Computed properties of Pd3Ni3GeSi2 (P-6)

The starting structure is that of PdNiSi (P-62m), with 1/3 of the Si replaced by Ge in one ordered arrangement.

Method
PBEsol: plane-wave DFT (VASP), gave the structure
PET-OMat-S: machine-learned potential, relaxed for itself

Computing times, on virtual CPUs of a shared server
Method | k-points | One run
PBEsol (VASP) | 6×6×9 | 2.4 min on 1 CPU
r2SCAN (VASP) | 6×6×9 | 6.6 min on 2 CPUs
PET-OMat-S | n/a | under 1 s on 1 CPU
One run is the wall time to compute the 9-atom cell from scratch, at fixed geometry with those k-points, plus any analysis of its bands, orbitals and charges, which differs between methods.

The density of states is a broadened average over interpolated bands, and can be 20% or more from the value at the Fermi level itself. The properties listed below are for a state with no moment on Ni.

Properties
Formation energy (eV/atom): PBEsol gives −0.637, PET-OMat-S gives −0.566
Volume per atom (Å³): PBEsol gives 12.60, PET-OMat-S gives 13.06
Bulk modulus (GPa): PET-OMat-S gives 173
Density of states at E_F (states/eV per atom): PBEsol gives 0.25

It has no band gap in PBEsol, and the states at the Fermi level are mainly Ni d and Pd d.

Stability
At 0 K, PET-OMat-S finds no imaginary vibration in a supercell of 72 atoms.

Structure
data_Pd3Ni3GeSi2
_symmetry_space_group_name_H-M 'P-6'
_symmetry_Int_Tables_number 174
_cell_length_a 6.15
_cell_length_b 6.15
_cell_length_c 3.462
_cell_angle_alpha 90
_cell_angle_beta 90
_cell_angle_gamma 120
loop_
_atom_site_label
_atom_site_fract_x
_atom_site_fract_y
_atom_site_fract_z
Si1 0.3333 0.6667 0
Si2 0.6667 0.3333 0.5
Ni1 0.4165 0.0828 0
Ge1 0 0 0
Pd1 0.2774 0.3507 0.5